Trigonal Na3Li3P2 from first principles

This crystal was modelled from Na3Li3As2 (P3m1; itself made from Na3As by substitution) by replacing As by P.

How was it computed?
GPAW relaxed the cell in PBE, with GPAW's PBE PAW data sets, plane waves to 550 eV, Gaussian smearing of 0.02 eV. That geometry also served for G0W0@PBEsol (VASP). A copy was also relaxed with the machine-learned potential PET-MAD-S 1.6.

Computing times, on virtual CPUs of a shared server
Method | k-points | One run
PBE (GPAW) | 6×6×3 | 47 s on 2 CPUs
r2SCAN (VASP) | 6×6×3 | not given
HSE06@PBE (GPAW) | 3×3×2 | 38 s on 2 CPUs
G0W0@PBEsol (VASP) | 3×3×1 | not given
PET-MAD-S 1.6 | n/a | under 1 s on 1 CPU
One run is the wall time to compute the 8-atom cell from scratch, at fixed geometry with those k-points, plus any analysis of its bands, orbitals and charges, which differs between methods.

The G0W0@PBEsol gap is rough, as its k-mesh is coarse. The formation energy's elemental references include orthorhombic P.

Where are the atoms?
data_Na3Li3P2
_symmetry_space_group_name_H-M 'P3m1'
_symmetry_Int_Tables_number 156
_cell_length_a 4.675
_cell_length_b 4.675
_cell_length_c 8.234
_cell_angle_alpha 90
_cell_angle_beta 90
_cell_angle_gamma 120
loop_
_atom_site_label
_atom_site_fract_x
_atom_site_fract_y
_atom_site_fract_z
Li1 0 0 0.9203
Li2 0.3333 0.6667 0.4203
Li3 0.6667 0.3333 0.7559
Na1 0.6667 0.3333 0.2677
Na2 0 0 0.5799
Na3 0.3333 0.6667 0.0775
P1 0.3333 0.6667 0.7391
P2 0 0 0.2393

What is known of its stability?
At 0 K, PBE finds almost no stiffness against one strain.

What does the calculation predict?
Property | Method and value
Band gap (eV) | PBE gives 1.10, G0W0@PBEsol gives 1.74
Formation energy (eV/atom) | PBE gives −0.457, PET-MAD-S 1.6 gives −0.566
Volume per atom (Å³) | PBE gives 19.48, PET-MAD-S 1.6 gives 19.12
Bulk modulus (GPa) | PET-MAD-S 1.6 gives 30
Harmonic-mean electron mass (m_e) | PBE gives 0.165

In PBE the gap is direct; the valence edge is mainly P p; the conduction edge is mainly P s, Na s and Li s.